Relaxed structures: Rh3Ni5

One point defect at a time was put into Rh3Ni5: Ni vacancy (next to 6 Ni and 6 Rh); Rh vacancy (next to 10 Ni and 2 Rh). The perfect cell has 32 atoms. Its lattice was held, and the atoms relaxed.

Rh3Ni5 (I-4m2), spin-polarized, relaxed in r2SCAN:
{"group": "I-4m2", "cell": {"a": 3.621, "c": 14.673}, "sites": [["Ni", "2b", 0, 0, 0.5], ["Ni", "4e", 0, 0, 0.2516], ["Ni", "4f", 0, 0.5, 0.1303], ["Rh", "2a", 0, 0, 0], ["Rh", "4f", 0, 0.5, 0.6275]]}

A neutral Ni vacancy (next to 6 Ni and 6 Rh) in Rh3Ni5 (I-4m2), 32-atom cell, spin-polarized, relaxed in r2SCAN:
31
Lattice="-7.2415 0 0 0 7.2415 0 1.8104 1.8104 -7.3364" pbc="T T T"
Ni -5.431 1.811 -7.331
Ni -1.81 1.811 -7.328
Rh -3.618 3.622 -7.33
Rh -0.003 3.657 -7.314
Rh -3.624 7.24 -7.333
Rh 0.003 7.205 -7.317
Rh -5.459 3.655 -5.465
Rh -1.782 3.655 -5.461
Rh -5.46 7.207 -5.46
Rh -1.782 7.207 -5.465
Ni -3.62 1.809 -5.429
Ni -0.001 1.81 -5.418
Ni -3.62 5.432 -5.415
Ni -5.434 1.809 -3.696
Ni -1.808 1.801 -3.687
Ni -3.619 3.622 -3.65
Ni -0.001 3.623 -3.654
Ni -5.422 5.433 -3.691
Ni -1.82 5.44 -3.681
Ni -3.614 7.241 -3.644
Ni -0.007 7.241 -3.647
Ni -3.621 1.81 -1.921
Ni 0 1.81 -1.913
Rh -5.433 3.62 -1.883
Rh -1.808 3.62 -1.875
Ni -3.621 5.431 -1.903
Ni 0 5.431 -1.934
Rh -5.433 7.242 -1.872
Rh -1.808 7.242 -1.831
Ni -7.228 3.62 -0.032
Ni -3.634 3.62 -0.029

A neutral Ni vacancy (next to 6 Ni and 6 Rh) in Rh3Ni5 (I-4m2), 32-atom cell, spin-polarized, relaxed in PBEsol:
31
Lattice="-7.1782 0 0 0 7.1782 0 1.7945 1.7945 -7.2562" pbc="T T T"
Rh -3.587 3.597 -7.254
Rh -3.59 7.17 -7.254
Ni -1.792 1.795 -7.247
Ni 1.792 1.796 -7.249
Rh -0.002 3.616 -7.238
Rh 0.001 7.151 -7.239
Ni -3.587 1.795 -5.382
Ni -0.001 1.795 -5.392
Rh -5.409 3.619 -5.405
Rh -1.769 3.62 -5.401
Ni -3.588 5.383 -5.382
Rh -5.408 7.149 -5.406
Rh -1.768 7.147 -5.406
Ni -5.396 5.387 -3.656
Ni -5.391 1.792 -3.649
Ni -1.787 1.785 -3.641
Ni -3.589 3.596 -3.617
Ni -0.001 3.596 -3.627
Ni -1.786 5.392 -3.645
Ni -3.588 7.172 -3.614
Ni -0.002 7.172 -3.624
Ni -3.59 1.794 -1.88
Ni 0 1.794 -1.869
Rh -5.386 3.591 -1.863
Rh -1.792 3.59 -1.85
Ni -3.589 5.384 -1.865
Ni 0 5.384 -1.883
Rh -5.386 7.176 -1.845
Rh -1.792 7.177 -1.83
Ni -3.584 3.588 -0.006
Ni -0.005 3.588 -0.007

A neutral Rh vacancy (next to 10 Ni and 2 Rh) in Rh3Ni5 (I-4m2), 32-atom cell, spin-polarized, relaxed in r2SCAN:
31
Lattice="-7.2415 0 0 0 7.2415 0 1.8104 1.8104 -7.3364" pbc="T T T"
Ni -5.43 1.822 -7.327
Rh -3.536 3.625 -7.265
Rh -0.076 3.621 -7.279
Ni -1.811 9.036 -7.322
Rh -5.433 3.622 -5.472
Rh -5.435 7.239 -5.468
Rh -1.806 7.241 -5.464
Ni -3.596 1.826 -5.436
Ni -0.025 1.829 -5.433
Ni -3.594 5.415 -5.43
Ni -0.026 5.412 -5.427
Ni -5.44 1.808 -3.692
Ni -1.805 1.837 -3.715
Ni -3.586 3.618 -3.69
Ni -0.035 3.615 -3.686
Ni -5.433 5.433 -3.693
Ni -1.808 5.405 -3.715
Ni -3.619 7.243 -3.646
Ni -0.002 7.249 -3.639
Ni -3.621 1.816 -1.909
Rh -5.433 3.612 -1.895
Rh -1.81 3.613 -1.887
Ni -3.621 5.427 -1.92
Ni 0 5.428 -1.92
Rh -5.429 7.25 -1.863
Rh -1.813 7.25 -1.882
Ni 0 1.813 -1.815
Ni -7.239 3.609 -0.003
Ni -3.622 3.638 -0.004
Rh -5.434 5.426 -0.003
Rh -1.808 5.432 -0.014

A neutral Rh vacancy (next to 10 Ni and 2 Rh) in Rh3Ni5 (I-4m2), 32-atom cell, spin-polarized, relaxed in PBEsol:
31
Lattice="-7.1782 0 0 0 7.1782 0 1.7945 1.7945 -7.2562" pbc="T T T"
Rh -3.583 7.18 -7.252
Ni -5.38 1.799 -7.247
Ni -1.797 1.807 -7.218
Rh -3.542 3.589 -7.211
Rh -0.044 3.583 -7.222
Ni -1.797 5.375 -7.232
Ni -3.564 1.818 -5.383
Ni -0.029 1.822 -5.388
Rh -5.386 3.591 -5.419
Ni -3.561 5.358 -5.388
Ni -0.027 5.357 -5.393
Rh -5.388 7.177 -5.402
Rh -1.791 7.176 -5.399
Ni -1.785 1.827 -3.668
Ni -3.551 3.587 -3.656
Ni -1.791 5.346 -3.679
Ni -5.396 1.804 -3.642
Ni -0.035 3.587 -3.648
Ni -5.388 5.374 -3.649
Ni -3.585 7.18 -3.622
Ni -0.005 7.181 -3.613
Ni -3.587 1.799 -1.867
Rh -5.377 3.587 -1.857
Ni -3.586 5.379 -1.898
Ni -0.002 5.379 -1.873
Rh -1.801 7.18 -1.852
Ni -0.001 1.799 -1.83
Rh -1.8 3.587 -1.849
Rh -5.377 7.18 -1.846
Ni -7.174 3.586 0
Rh -1.8 5.391 -0.005
